Relaxed structures: Mo2SeTe3

One point defect at a time was put into Mo2SeTe3: Se vacancy; Mo-on-Te antisite (site 3 of 3). The perfect cell has 24 atoms. Its lattice was held, and the atoms relaxed.

A neutral Se vacancy in Mo2SeTe3 (P3m1), 24-atom cell, relaxed in rev-vdW-DF2 (VASP):
{"group": "P3m1", "cell": {"a": 6.951, "c": 13.793}, "sites": [["Mo", "1a", 0, 0, 0.7549], ["Mo", "1b", "1/3", "2/3", 0.2387], ["Mo", "3d", 0.3286, 0.1643, 0.2387], ["Mo", "3d", 0.5001, 0.0002, 0.7553], ["Se", "3d", 0.0015, 0.5007, 0.1237], ["Te", "1a", 0, 0, 0.3712], ["Te", "1b", "1/3", "2/3", 0.6223], ["Te", "1b", "1/3", "2/3", 0.8886], ["Te", "3d", 0.3327, 0.1664, 0.8886], ["Te", "3d", 0.3336, 0.1668, 0.622], ["Te", "3d", 0.5023, 0.0046, 0.3719]]}

A neutral Mo-on-Te antisite (site 3 of 3) in Mo2SeTe3 (P3m1), 24-atom cell, relaxed in rev-vdW-DF2 (VASP):
{"group": "P3m1", "cell": {"a": 6.951, "c": 13.793}, "sites": [["Mo", "1a", 0, 0, 0.2386], ["Mo", "1a", 0, 0, 0.8759], ["Mo", "1c", "2/3", "1/3", 0.7594], ["Mo", "3d", 0.1559, 0.3119, 0.7615], ["Mo", "3d", 0.5006, 0.0012, 0.2363], ["Se", "1c", "2/3", "1/3", 0.1201], ["Se", "3d", 0.165, 0.33, 0.1209], ["Te", "1a", 0, 0, 0.6136], ["Te", "1c", "2/3", "1/3", 0.3714], ["Te", "3d", 0.1677, 0.3353, 0.3717], ["Te", "3d", 0.5001, 0.0002, 0.8924], ["Te", "3d", 0.5006, 0.0012, 0.6243]]}
